Monoclinic HfAg2In from first principles

HfAg2In was modelled from ZrAg2In (P2/m) by replacing Zr by Hf.

Method
The geometry is from PBEsol (420 eV cutoff) under symmetry constraints. Values from the hybrid HSE06 follow a separate relaxation.

Computing times, on virtual CPUs of a shared AMD EPYC server
Method | k-points | One run
PBEsol | 12×7×6 | 36 s on 1 CPU
r2SCAN | 12×7×6 | 31 s on 1 CPU
HSE06 | 10×6×5 | 64 s on 2 CPUs
One run is the wall time to compute the 4-atom cell from scratch, at fixed geometry with those k-points, plus any analysis of its bands, orbitals and charges, which differs between methods.

The plasma energy is the unscreened one, from the bands' slopes on the Fermi surface, which was sampled on a fine grid of its own, and not on the k-mesh. It is not the plasmon's energy, which is shifted by transitions between bands. Among metals that have been measured, Drude fits to optical data mostly come within 10% of such values for simple and noble metals. They are up to about 40% lower for transition metals and their compounds, and lower still for strongly correlated ones. The mean over directions is a root mean square. Spin-orbit coupling can matter with Hf: in tests on metals with 5d elements, it lowered the plasma energy by 5% typically and 17% at most. The product ρλ of resistivity and mean free path follows from the Fermi surface alone, which was sampled on a fine grid of its own, and not on the k-mesh. It assumes one mean free path λ for all electrons, and gives neither ρ nor λ by itself. The smaller it is, the less resistivity a thin film's or wire's surfaces add. As a guide to real films it is rough: among metals that have been measured, fits to resistivity against thickness match it for some, and are larger for most, at times tenfold. The mean over directions is a harmonic one. Spin-orbit coupling can matter with Hf: in tests on W and Pt, it raised ρλ by 10 to 25%. HSE06 tends to make a metal's bands too wide and its moments too large, so a GGA is often nearer to measurement.

Structure
The crystal is monoclinic (P2/m). Its primitive cell in POSCAR format:
HfAg2In
1.0
2.9146 0 -0.064
0 4.6834 0
-0.2915 0 5.6436
Hf Ag In
1 2 1
Direct
0 0.5 0
0.4144 0 0.7611
0.5856 0 0.2389
0.5 0.5 0.5

Properties
Formation energy (eV/atom): PBEsol gives −0.044, HSE06 gives −0.014
Volume per atom (Å³): PBEsol gives 19.24, HSE06 gives 20.06
Drude plasma energy (mean over directions), in eV: PBEsol gives 5.01
Resistivity times mean free path, ρλ (mean over directions), in 10⁻¹⁶ Ω m²: PBEsol gives 13.0

It has no band gap in PBEsol, and the states at the Fermi level are mainly Hf d. It has none in HSE06 either.

Stability
At 0 K, PBEsol finds an imaginary vibration in a supercell of 96 atoms, which may only come from too few k-points, though HSE06 finds no imaginary vibration at the zone centre. r2SCAN in a DFT program relaxes the crystal into a higher symmetry, or very nearly so.